Relaxed structures: TaMo3S8

Biaxial strain was applied to TaMo3S8 in the (0001) plane. Positive strain is tensile. The atoms and the rest of the lattice relaxed, so that the only stress is the imposed one.

TaMo3S8 (P-6m2), -1.5% biaxial strain in the (0001) plane, relaxed in PBE+D3(BJ) (GPAW):
{"group": "P-6m2", "cell": {"a": 3.14, "c": 24.133}, "sites": [["Mo", "1b", 0, 0, 0.5], ["Mo", "2i", "2/3", "1/3", 0.2505], ["S", "2g", 0, 0, 0.1855], ["S", "2g", 0, 0, 0.3155], ["S", "2i", "2/3", "1/3", 0.0674], ["S", "2i", "2/3", "1/3", 0.435], ["Ta", "1a", 0, 0, 0]]}

TaMo3S8 (P-6m2), +1.5% biaxial strain in the (0001) plane, relaxed in PBE+D3(BJ) (GPAW):
{"group": "P-6m2", "cell": {"a": 3.235, "c": 23.923}, "sites": [["Mo", "1b", 0, 0, 0.5], ["Mo", "2i", "2/3", "1/3", 0.2509], ["S", "2g", 0, 0, 0.1866], ["S", "2g", 0, 0, 0.3151], ["S", "2i", "2/3", "1/3", 0.0665], ["S", "2i", "2/3", "1/3", 0.4357], ["Ta", "1a", 0, 0, 0]]}

TaMo3S8 (P-6m2), +3% biaxial strain in the (0001) plane, relaxed in PBE+D3(BJ) (GPAW):
{"group": "P-6m2", "cell": {"a": 3.283, "c": 23.826}, "sites": [["Mo", "1b", 0, 0, 0.5], ["Mo", "2i", "2/3", "1/3", 0.251], ["S", "2g", 0, 0, 0.187], ["S", "2g", 0, 0, 0.3148], ["S", "2i", "2/3", "1/3", 0.0661], ["S", "2i", "2/3", "1/3", 0.4361], ["Ta", "1a", 0, 0, 0]]}

TaMo3S8 (P-6m2), +3% biaxial strain in the (0001) plane, other dimensions held, relaxed in PBE+D3(BJ) (GPAW):
{"group": "P-6m2", "cell": {"a": 3.283, "c": 24.007}, "sites": [["Mo", "1b", 0, 0, 0.5], ["Mo", "2i", "2/3", "1/3", 0.2509], ["S", "2g", 0, 0, 0.1874], ["S", "2g", 0, 0, 0.3143], ["S", "2i", "2/3", "1/3", 0.0656], ["S", "2i", "2/3", "1/3", 0.4365], ["Ta", "1a", 0, 0, 0]]}
